Computed properties of CO14 (R-3m)

This crystal was built from CSe14 (R-3m; itself made from CS14 by substitution) by replacing Se by O.

How was it computed?
The geometry is from HSE06+D3 (VASP, 520 eV cutoff) under symmetry constraints. Values from r2SCAN+D3(BJ) (our DFT code) and the machine-learned potential MACE-MPA-0+D3(BJ) follow a separate relaxation.

Computing times, on virtual CPUs of a shared AMD EPYC server
Method | k-points | One run
HSE06+D3 (VASP) | 3×3×3 | not given
r2SCAN+D3(BJ) (our DFT code) | 6×6×6 | 33 s on 1 CPU
r2SCAN+rVV10 (VASP) | 6×6×6 | not given
HSE12s (VASP) | 3×3×3 | not given
MACE-MPA-0+D3(BJ) | n/a | under 1 s on 1 CPU
One run is the wall time to compute the 15-atom cell from scratch, at fixed geometry with those k-points, plus any analysis of its bands, orbitals and charges, which differs between methods. Semilocal runs correct the energies, forces and stresses of HSE06+D3 (VASP) and HSE12s (VASP) for a coarse k-mesh, and a single run's time leaves them out.

A machine-learned potential finds that this structure, once disturbed, distorts and gains at least 295 meV per atom. The formation energy's elemental references include diamond-cubic C. HSE06+D3 (VASP): In tests on layered crystals, this functional mostly had a layer's own lattice within 1%, but put the layers 2 to 3% too far apart. The HSE06+D3 k-mesh is coarse, which can put its gap about 0.05 eV off.

What does the calculation predict?
Property | HSE06+D3 | r2SCAN+D3(BJ) | MACE-MPA-0+D3(BJ)
Band gap (eV) | 6.53 | 4.62 | n/a
Formation energy (eV/atom) | n/a | 0.108 | −0.155
Volume per atom (Å³) | 13.63 | 12.78 | 14.84
Bulk modulus (GPa) | n/a | n/a | 16
Harmonic-mean electron mass (m_e) | 1.859 | 1.821 | n/a
Shear modulus (GPa) | n/a | n/a | 2

In HSE06+D3 the gap is indirect.

What is known of its stability?
At 0 K, rVV10 in our DFT code finds it unstable, with imaginary vibration at the zone centre (down to 595i cm⁻¹). In r2SCAN+D3(BJ) it is unstable against its elements.

Where are the atoms?
data_CO14
_symmetry_space_group_name_H-M 'R-3m'
_symmetry_Int_Tables_number 166
_cell_length_a 8.632
_cell_length_b 8.632
_cell_length_c 9.506
_cell_angle_alpha 90
_cell_angle_beta 90
_cell_angle_gamma 120
loop_
_atom_site_label
_atom_site_fract_x
_atom_site_fract_y
_atom_site_fract_z
C1 0 0 0.5
O1 0.1137 0.2274 0.0803
O2 0 0.2649 0
O3 0 0 0.3777